InGa5S8 (P2/m)

InGa5S8 was built from In3S4 (R-3m) by replacing 83.3% of the In by Ga in an ordered pattern.

How was it computed?
rev-vdW-DF2: plane-wave DFT (VASP), gave the structure
BEEF-vdW: plane-wave DFT (VASP), relaxed for itself

Computing times, on virtual CPUs of a shared Intel Xeon server
Method | k-points | One run
rev-vdW-DF2 (VASP) | 8×5×3 | 3 min on 8 CPUs
BEEF-vdW (VASP) | 8×5×3 | 2.6 min on 12 CPUs
One run is the wall time to compute the 14-atom cell from scratch, at fixed geometry with those k-points, plus any analysis of its bands, orbitals and charges, which differs between methods.

The formation energy's elemental references include the S8 molecule. BEEF-vdW is a GGA with nonlocal correlation for dispersion forces, fitted with surface chemistry in mind. The density of states is a broadened average over interpolated bands, and can be 20% or more from the value at the Fermi level itself. The k-mesh alone changes the proportions of a cell here by 1.0%, so axial ratios and single lattice constants are uncertain by about that much.

Where are the atoms?
data_InGa5S8
_symmetry_space_group_name_H-M 'P2/m'
_symmetry_Int_Tables_number 10
_cell_length_a 6.308
_cell_length_b 3.614
_cell_length_c 12.073
_cell_angle_alpha 90
_cell_angle_beta 100.61
_cell_angle_gamma 90
loop_
_atom_site_label
_atom_site_fract_x
_atom_site_fract_y
_atom_site_fract_z
S1 0.1235 0 0.375
S2 0.6206 0.5 0.3719
S3 0.7236 0 0.1308
S4 0.1999 0.5 0.1263
Ga1 0 0 0
In1 0.5 0.5 0
Ga2 0.0763 0.5 0.7182
Ga3 0.4193 0 0.2792

What is known of its stability?
Its rev-vdW-DF2 energy of mixing from In3S4 and Ga3S4 in the R-3m structure is +12 meV/atom.

What does the calculation predict?
Property | Method and value
Formation energy (eV/atom) | rev-vdW-DF2 gives −0.642, BEEF-vdW gives −0.554
Volume per atom (Å³) | rev-vdW-DF2 gives 19.32, BEEF-vdW gives 20.75
Density of states within 0.4 eV of E_F (states/eV per atom) | rev-vdW-DF2 gives 0.19, BEEF-vdW gives 0.21

It has no band gap in rev-vdW-DF2, and the states at the Fermi level are mainly S p and Ga s. SCAN+rVV10 in the program VASP has no result, as its relaxation didn't settle in 14 steps.